Zr3Ni2Si3 (Cmcm)

The starting structure is that of Zr3Fe2Si3 (Cmcm), with Fe replaced by Ni.

Method
VASP relaxed the atoms and the lattice in PBE, with PBE PAW potentials (Si, Ni_pv, Zr_sv), a 520 eV cutoff, Gaussian smearing of 0.1 eV and 7×7×2 k-points along the computed cell's own vectors. The spins are collinear and spin–orbit coupling is left out, so no moment has an orbital part. An atom's moment is the part within a sphere round it, so the atoms' moments needn't add up to the cell's.

Computing times, on virtual CPUs of a shared Intel Xeon server
Method | k-points | Work | Runs | Total CPU time
PBE (VASP) | 7×7×2 | 1 cell of 16 atoms, relaxed | 6 | 3 h
A total includes any relaxation, mostly from another method's geometry, and further runs for band edges, spin states, other properties or references, whose cells and meshes can differ.

The PBE formation energy is against the pure elements, each relaxed by the same method, and has no fitted corrections. In a test on known compounds, such values lay typically 0.05 eV per atom from measured enthalpies, and over 0.18 in one case of ten. It doesn't show whether the crystal is stable against other compounds.

Structure
The crystal is orthorhombic (Cmcm). Its 16-atom cell in JSON:
{"lattice_angstrom": [[1.9319, -4.9833, 0.0], [1.9319, 4.9833, 0.0], [0.0, 0.0, 13.0473]], "species": ["Si", "Si", "Si", "Si", "Si", "Si", "Ni", "Ni", "Ni", "Ni", "Zr", "Zr", "Zr", "Zr", "Zr", "Zr"], "fractional": [[0.6111, 0.3889, 0.9593], [0.3889, 0.6111, 0.0407], [0.6111, 0.3889, 0.5407], [0.3889, 0.6111, 0.4593], [0.3383, 0.6617, 0.75], [0.6617, 0.3383, 0.25], [0.7809, 0.2191, 0.413], [0.2191, 0.7809, 0.587], [0.7809, 0.2191, 0.087], [0.2191, 0.7809, 0.913], [0.9262, 0.0738, 0.8828], [0.0738, 0.9262, 0.1172], [0.9262, 0.0738, 0.6172], [0.0738, 0.9262, 0.3828], [0.6345, 0.3655, 0.75], [0.3655, 0.6345, 0.25]]}

Spin moments in μB, in the same order of atoms:
PBE: 0.00 0.00 0.00 0.00 0.00 0.00 0.00 0.00 0.00 0.00 0.00 0.00 0.00 0.00 0.00 0.00

Results
Net spin moment of the 16-atom cell: PBE gives 0.00 μB
Formation energy: PBE gives −0.928 eV/atom
Volume: PBE gives 15.70 Å³ per atom

In PBE the state given has no atom with a moment of 0.1 μB or more, and no gap or one of under 0.1 eV. Its spins started with sizes of 1.5 μB on Ni. The crystal was first relaxed from a start with parallel spins, and two other patterns of signs were then tried at that geometry. Both ended with much the same moments as the first. An order that wasn't tried may lie lower. The relaxation kept the symmetry of the atoms and their starting spins. Any distortions of under 0.02 Å were then averaged out.